Orthorhombic SrPb3Cu2O4F4 from first principles

This crystal was built from Sr2CuO2F2 (I4/mmm) by replacing 75% of the Sr by Pb in an ordered pattern.

Method
The DFT code relaxed the cell in r2SCAN, with the DFT code's soft PAW datasets, plane waves to 500 eV, Gaussian smearing of 0.1 eV. That geometry also served for the hybrid HSE06. A copy was also relaxed with PBEsol.

Computing times, on virtual CPUs of a shared Intel Xeon server
Method | k-points | One run
r2SCAN | 6×5×6 | 3.9 min on 2 CPUs
PBEsol | 6×5×6 | 2.8 min on 2 CPUs
r2SCAN (second run) | 6×5×6 | 2.2 min on 2 CPUs
HSE06 | 6×5×6 | 8.1 min on 8 CPUs
One run is the wall time to compute the 14-atom cell from scratch, at fixed geometry with those k-points, plus any analysis of its bands, orbitals and charges, which differs between methods.

HSE06 tends to make a metal's bands too wide and its moments too large, so a GGA is often nearer to measurement. The density of states is a broadened average over interpolated bands, and can be 20% or more from the value at the Fermi level itself.

Structure
{"space_group": "Amm2 (No. 38)", "abc_angstrom": [5.611, 5.619, 13.249], "angles": [90, 90, 90], "sites": [["O", "8f", 0.247, 0.2471, 0.4998], ["F", "8f", 0.2489, 0.2463, 0.2535], ["Cu", "2a", 0, 0, 0.9997], ["Cu", "2b", 0.5, 0, 0.4998], ["Pb", "2b", 0.5, 0, 0.1315], ["Pb", "2a", 0, 0, 0.6278], ["Sr", "2a", 0, 0, 0.3625], ["Pb", "2b", 0.5, 0, 0.8654]]}

Properties
Property | Method and value
Formation energy (eV/atom) | r2SCAN gives −1.889, PBEsol gives −1.727
Volume per atom (Å³) | r2SCAN gives 14.92, PBEsol gives 14.70
Density of states within 0.4 eV of E_F (states/eV per atom) | r2SCAN gives 0.17, HSE06 gives 0.09, PBEsol gives 0.29

It has no band gap in r2SCAN, and the states at the Fermi level are mainly Cu d and O p. It has none in HSE06 either. PBEsol+DMFT in the program w2dynamics has no result, as it moved more charge than its fixed density allows.

Stability
At 0 K, the machine-learned potential SevenNet-l3i5 finds no imaginary vibration in a supercell of 56 atoms.